Relaxed structures: SrMnSi2

Hydrostatic pressure was applied to SrMnSi2. The atoms and the lattice relaxed at each pressure.

SrMnSi2 (I4/mmm), at 2 GPa, spin-polarized, relaxed in PBE (VASP):
{"group": "I4/mmm", "cell": {"a": 3.793, "c": 22.956}, "sites": [["Mn", "4d", 0, 0.5, 0.25], ["Si", "4c", 0, 0.5, 0], ["Si", "4e", 0, 0, 0.3093], ["Sr", "4e", 0, 0, 0.1163]]}

SrMnSi2 (I4/mmm), at 4 GPa, spin-polarized, relaxed in PBE (VASP):
{"group": "I4/mmm", "cell": {"a": 3.751, "c": 22.803}, "sites": [["Mn", "4d", 0, 0.5, 0.25], ["Si", "4c", 0, 0.5, 0], ["Si", "4e", 0, 0, 0.3103], ["Sr", "4e", 0, 0, 0.116]]}

SrMnSi2 (I4/mmm), at 8 GPa, spin-polarized, relaxed in PBE (VASP):
{"group": "I4/mmm", "cell": {"a": 3.664, "c": 22.656}, "sites": [["Mn", "4d", 0, 0.5, 0.25], ["Si", "4c", 0, 0.5, 0], ["Si", "4e", 0, 0, 0.3122], ["Sr", "4e", 0, 0, 0.1152]]}
